Relaxed structures: AgInTe2

The amount of Ge in AgInTe2 was varied, by putting it in place of one In atom in cells of 32 and 16 atoms. In each cell the atoms and the lattice relaxed.

Ge substituting for In in AgInTe2 (I-42d), 12.5% Ge, relaxed in r2SCAN:
{"group": "I-4", "cell": {"a": 9.216, "c": 25.592}, "sites": [["Ag", "4e", 0, 0, 0.25], ["Ag", "4f", 0, 0.5, 0.0012], ["Ag", "8g", 0.2453, 0.2534, 0.8737], ["Ge", "2d", 0, 0.5, 0.75], ["In", "2a", 0, 0, 0], ["In", "2b", 0, 0, 0.5], ["In", "2c", 0, 0.5, 0.25], ["In", "8g", 0.2488, 0.2494, 0.1251], ["Te", "8g", 0.0003, 0.7474, 0.5624], ["Te", "8g", 0.0004, 0.7487, 0.8103], ["Te", "8g", 0.002, 0.2489, 0.3128], ["Te", "8g", 0.0044, 0.7496, 0.0632]]}

Ge substituting for In in AgInTe2 (I-42d), 12.5% Ge, relaxed in PBEsol:
{"group": "I-4", "cell": {"a": 9.096, "c": 25.434}, "sites": [["Ag", "4e", 0, 0, 0.2504], ["Ag", "4f", 0, 0.5, 0.0012], ["Ag", "8g", 0.2453, 0.2536, 0.8738], ["Ge", "2d", 0, 0.5, 0.75], ["In", "2a", 0, 0, 0], ["In", "2b", 0, 0, 0.5], ["In", "2c", 0, 0.5, 0.25], ["In", "8g", 0.2486, 0.2491, 0.1251], ["Te", "8g", 0.0023, 0.2484, 0.8102], ["Te", "8g", 0.0029, 0.7446, 0.5623], ["Te", "8g", 0.0046, 0.2463, 0.3129], ["Te", "8g", 0.0074, 0.7469, 0.0632]]}

Ge substituting for In in AgInTe2 (I-42d), 25% Ge, relaxed in r2SCAN:
16
Lattice="-3.2508 3.2522 6.3875 3.2508 -3.2522 6.3875 6.5079 6.5107 0" pbc="T T T"
Ge 3.252 0.002 3.197
Ag 6.506 3.257 3.208
Te 1.621 1.618 4.745
Te 4.851 4.853 4.803
Ag 3.188 3.239 6.389
Ag -3.185 3.269 6.389
In 0.027 6.499 6.386
In 6.484 6.519 6.386
Te 1.646 -1.625 7.963
Te -1.634 1.641 8.041
Te 4.859 1.628 7.963
Te 1.637 4.867 8.041
Ag 3.252 0.002 9.575
In 6.506 3.257 9.566
Te 1.633 1.637 11.133
Te 4.911 4.913 11.19

Ge substituting for In in AgInTe2 (I-42d), 25% Ge, relaxed in PBEsol:
16
Lattice="-3.2068 3.2077 6.3518 3.2068 -3.2077 6.3518 6.4208 6.4226 0" pbc="T T T"
Ge 3.209 0.002 3.178
Ag 6.419 3.213 3.201
Te 1.598 1.63 4.715
Te 4.782 4.753 4.779
Ag -3.14 3.227 6.353
Ag 3.144 3.192 6.353
In 0.031 6.407 6.35
In 6.394 6.435 6.35
Te 1.656 -1.602 7.916
Te 4.761 1.606 7.916
Te 1.652 4.799 7.999
Te 4.772 8.042 7.999
Ag 3.209 0.002 9.512
In 6.419 3.213 9.512
Te 1.613 1.581 11.067
Te 4.849 4.881 11.131
